Relaxed structures: Bi3Sb3Se4S2

Hydrostatic pressure was applied to Bi3Sb3Se4S2. The atoms and the lattice relaxed at each pressure.

Bi3Sb3Se4S2 (P3m1), at 1.5 GPa, relaxed in r2SCAN+D3(BJ) (VASP):
{"group": "P3m1", "cell": {"a": 4.072, "c": 22.503}, "sites": [["Bi", "1a", 0, 0, 0.5389], ["Bi", "1b", "1/3", "2/3", 0.4576], ["Bi", "1c", "2/3", "1/3", 0.8876], ["S", "1a", 0, 0, 0.0583], ["S", "1b", "1/3", "2/3", 0.9487], ["Sb", "1a", 0, 0, 0.2764], ["Sb", "1b", "1/3", "2/3", 0.721], ["Sb", "1c", "2/3", "1/3", 0.1153], ["Se", "1a", 0, 0, 0.8007], ["Se", "1b", "1/3", "2/3", 0.1973], ["Se", "1c", "2/3", "1/3", 0.3451], ["Se", "1c", "2/3", "1/3", 0.653]]}

Bi3Sb3Se4S2 (P3m1), at 1.5 GPa, relaxed in rev-vdW-DF2 (VASP):
{"group": "P3m1", "cell": {"a": 4.103, "c": 22.268}, "sites": [["Bi", "1a", 0, 0, 0.5405], ["Bi", "1b", "1/3", "2/3", 0.4562], ["Bi", "1c", "2/3", "1/3", 0.889], ["S", "1a", 0, 0, 0.0554], ["S", "1b", "1/3", "2/3", 0.9514], ["Sb", "1a", 0, 0, 0.2772], ["Sb", "1b", "1/3", "2/3", 0.7204], ["Sb", "1c", "2/3", "1/3", 0.1138], ["Se", "1a", 0, 0, 0.8009], ["Se", "1b", "1/3", "2/3", 0.1972], ["Se", "1c", "2/3", "1/3", 0.348], ["Se", "1c", "2/3", "1/3", 0.6501]]}

Bi3Sb3Se4S2 (P3m1), at 3 GPa, relaxed in r2SCAN+D3(BJ) (VASP):
{"group": "P3m1", "cell": {"a": 4.049, "c": 22.103}, "sites": [["Bi", "1a", 0, 0, 0.5397], ["Bi", "1b", "1/3", "2/3", 0.4568], ["Bi", "1c", "2/3", "1/3", 0.8887], ["S", "1a", 0, 0, 0.0563], ["S", "1b", "1/3", "2/3", 0.951], ["Sb", "1a", 0, 0, 0.277], ["Sb", "1b", "1/3", "2/3", 0.7204], ["Sb", "1c", "2/3", "1/3", 0.1143], ["Se", "1a", 0, 0, 0.8009], ["Se", "1b", "1/3", "2/3", 0.197], ["Se", "1c", "2/3", "1/3", 0.347], ["Se", "1c", "2/3", "1/3", 0.651]]}

Bi3Sb3Se4S2 (P3m1), at 3 GPa, relaxed in rev-vdW-DF2 (VASP):
{"group": "P3m1", "cell": {"a": 4.075, "c": 21.944}, "sites": [["Bi", "1a", 0, 0, 0.5414], ["Bi", "1b", "1/3", "2/3", 0.4556], ["Bi", "1c", "2/3", "1/3", 0.8901], ["S", "1a", 0, 0, 0.0532], ["S", "1b", "1/3", "2/3", 0.9537], ["Sb", "1a", 0, 0, 0.2772], ["Sb", "1b", "1/3", "2/3", 0.7202], ["Sb", "1c", "2/3", "1/3", 0.1127], ["Se", "1a", 0, 0, 0.8014], ["Se", "1b", "1/3", "2/3", 0.1965], ["Se", "1c", "2/3", "1/3", 0.3492], ["Se", "1c", "2/3", "1/3", 0.6489]]}

Bi3Sb3Se4S2 (P3m1), at 4.5 GPa, relaxed in r2SCAN+D3(BJ) (VASP):
{"group": "P3m1", "cell": {"a": 4.027, "c": 21.805}, "sites": [["Bi", "1a", 0, 0, 0.5403], ["Bi", "1b", "1/3", "2/3", 0.4562], ["Bi", "1c", "2/3", "1/3", 0.8894], ["S", "1a", 0, 0, 0.0548], ["S", "1b", "1/3", "2/3", 0.9527], ["Sb", "1a", 0, 0, 0.2773], ["Sb", "1b", "1/3", "2/3", 0.7199], ["Sb", "1c", "2/3", "1/3", 0.1137], ["Se", "1a", 0, 0, 0.801], ["Se", "1b", "1/3", "2/3", 0.1968], ["Se", "1c", "2/3", "1/3", 0.3484], ["Se", "1c", "2/3", "1/3", 0.6496]]}

Bi3Sb3Se4S2 (P3m1), at 4.5 GPa, relaxed in rev-vdW-DF2 (VASP):
{"group": "P3m1", "cell": {"a": 4.048, "c": 21.701}, "sites": [["Bi", "1a", 0, 0, 0.5419], ["Bi", "1b", "1/3", "2/3", 0.4549], ["Bi", "1c", "2/3", "1/3", 0.8909], ["S", "1a", 0, 0, 0.0518], ["S", "1b", "1/3", "2/3", 0.9554], ["Sb", "1a", 0, 0, 0.2773], ["Sb", "1b", "1/3", "2/3", 0.7201], ["Sb", "1c", "2/3", "1/3", 0.112], ["Se", "1a", 0, 0, 0.8017], ["Se", "1b", "1/3", "2/3", 0.1961], ["Se", "1c", "2/3", "1/3", 0.3501], ["Se", "1c", "2/3", "1/3", 0.6479]]}
